Monoclinic WMnSe4 from first principles

WMnSe4 was built from CrMnSe4 (C2/m) by replacing Cr by W.

How was it computed?
rev-vdW-DF2: plane-wave DFT (VASP), gave the structure
HSE06: hybrid DFT (VASP), at the rev-vdW-DF2 geometry
r2SCAN+rVV10: meta-GGA DFT (VASP), at the rev-vdW-DF2 geometry

Computing times, on virtual CPUs of a shared Intel Xeon server
Method | k-points | One run
rev-vdW-DF2 (VASP) | 11×7×11 | not given
r2SCAN+rVV10 (VASP) | 11×7×11 | not given
HSE06 (VASP) | 6×4×6 | not given
PBEsol+DMFT (w2dynamics) | 10×6×10 | 10 min on 8 CPUs
One run is the wall time to compute the 6-atom cell from scratch, at fixed geometry with those k-points, plus any analysis of its bands, orbitals and charges, which differs between methods. DMFT's k-points and times are for primitive cells, which can have fewer atoms, and one run covers its bands and all the iterations of its loop.

A machine-learned potential finds that this structure, once disturbed, distorts and gains at least 87 meV per atom. The formation energy's elemental references include antiferromagnetic fcc Mn. The density of states is a broadened average over interpolated bands, and can be 20% or more from the value at the Fermi level itself. The spins were started parallel, and another order may lie lower.

Where are the atoms?
The crystal is monoclinic (C2/m). Its primitive cell in JSON:
{"lattice_angstrom": [[0.0, 3.3932, 0.0], [-2.6913, 0.0, 5.2488], [6.8101, -1.6966, 0.1459]], "species": ["W", "Mn", "Se", "Se", "Se", "Se"], "fractional": [[0.5, 0.5, 0.0], [0.0, 0.0, 0.0], [0.1289, 0.8092, 0.2577], [0.8711, 0.1908, 0.7423], [0.3747, 0.7144, 0.7494], [0.6253, 0.2856, 0.2506]]}

What does the calculation predict?
Property | rev-vdW-DF2 | HSE06 | r2SCAN+rVV10
Formation energy (eV/atom) | −0.333 | n/a | n/a
Spin moment per atom (μB) | 0.33 | 0.47 | 0.43
Volume per atom (Å³) | 20.44 | n/a | n/a
Density of states at E_F (states/eV per atom) | 0.62 | n/a | 0.50

It has no band gap in rev-vdW-DF2, and the states at the Fermi level are mainly W d, Mn d and Se p. Dynamical mean-field theory (PBEsol+DMFT in w2dynamics; U = 6 eV and J = 0.76 eV on Mn d; a static U of 3 eV on Se p) describes the paramagnet at 600 K. Such results depend on U and J, and some true Mott insulators stay metals. The paramagnet is a bad metal, in which d electrons of Mn scatter too strongly to form quasiparticles, so it has no mass enhancement. It has unscreened d moments of up to 2.8 μB.